Computed properties of W3TiS4Se4 (P-6m2)

W3TiS4Se4 was modelled from W3MoS4Se4 (P-6m2; itself made from WS2 by substitution) by replacing Mo by Ti.

Method
VASP relaxed the cell in PBE+D3(BJ), with PBE PAW potentials (S, Ti_sv, Se, W_sv), a 500 eV cutoff, Gaussian smearing of 0.1 eV.

Computing times, on virtual CPUs of a shared server
Method | k-points | One run
PBE+D3(BJ) (VASP) | 11×11×1 | 1.7 min on 8 CPUs
One run is the wall time to compute the 12-atom cell from scratch, at fixed geometry with those k-points, plus any analysis of its bands, orbitals and charges, which differs between methods.

The density of states is a broadened average over interpolated bands, and can be 20% or more from the value at the Fermi level itself. The formation energy's elemental references include the S8 molecule.

Structure
The crystal is hexagonal (P-6m2). Its primitive cell in POSCAR format:
W3TiS4Se4
1.0
3.2507 0 0
-1.6253 2.8152 0
0 0 24.5916
S Se Ti W
4 4 1 3
Direct
0.3333 0.6667 0.9384
0.3333 0.6667 0.0616
0.3333 0.6667 0.4373
0.3333 0.6667 0.5627
0.6667 0.3333 0.6831
0.6667 0.3333 0.8211
0.6667 0.3333 0.1789
0.6667 0.3333 0.3169
0.6667 0.3333 0
0.3333 0.6667 0.7521
0.3333 0.6667 0.2479
0.6667 0.3333 0.5

Properties
Property | PBE+D3(BJ)
Formation energy (eV/atom) | −0.823
Volume per atom (Å³) | 18.75
Density of states within 0.4 eV of E_F (states/eV per atom) | 0.24

It has no band gap in PBE+D3(BJ), and the states at the Fermi level are mainly Ti d and W d.